Computed properties of Hf5WZn2 (I4/mmm)

Hf5WZn2 was built from Ti5WZn2 (I4/mmm) by replacing Ti by Hf.

Our DFT code relaxed the cell in r2SCAN, with our DFT code's soft PAW datasets, plane waves to 500 eV, Gaussian smearing of 0.1 eV. A copy was also relaxed with the hybrid HSE06 (our DFT code), PBEsol (our DFT code) and the machine-learned potential PET-OMAD-S.

Computing times, on virtual CPUs of a shared AMD EPYC server
Method | k-points | One run
r2SCAN (our DFT code) | 9×9×9 | 1.9 min on 1 CPU
PBEsol (our DFT code) | 9×9×9 | 67 s on 1 CPU
MS-B86bl (VASP) | 9×9×9 | not given
r2SCAN+SOC (our DFT code) | 9×9×9 | 98 s on 4 CPUs
HISS (our DFT code) | 7×7×7 | 67 s on 12 CPUs
HSE06 (our DFT code) | 7×7×7 | 42 s on 12 CPUs
PET-OMAD-S | n/a | under 1 s on 1 CPU
One run is the wall time to compute the 8-atom cell from scratch, at fixed geometry with those k-points, plus any analysis of its bands, orbitals and charges, which differs between methods.

HSE06 tends to make a metal's bands too wide and its moments too large, so a GGA is often nearer to measurement. The density of states is a broadened average over interpolated bands, and can be 20% or more from the value at the Fermi level itself.

Tetragonal, I4/mmm (No. 139), with a = 4.670 Å, c = 14.039 Å
Hf 2a (0, 0, 0), 8g (0, 1/2, 0.1293)
Zn 4e (0, 0, 0.2486)
W 2b (0, 0, 1/2)

At 0 K, r2SCAN finds almost no stiffness against one strain.

Property | Method and value
Formation energy (eV/atom) | r2SCAN gives −0.040, HSE06 gives −0.005, PBEsol gives −0.037, PET-OMAD-S gives −0.033
Volume per atom (Å³) | r2SCAN gives 19.13, HSE06 gives 19.53, PBEsol gives 18.50, PET-OMAD-S gives 18.68
Density of states at E_F (states/eV per atom) | r2SCAN gives 0.88, HSE06 gives 0.61, PBEsol gives 1.08
Highest phonon at Γ (cm⁻¹) | PBEsol gives 169, PET-OMAD-S gives 170

It has no band gap in r2SCAN, and the states at the Fermi level are mainly Hf d. It has none in HISS or HSE06 either.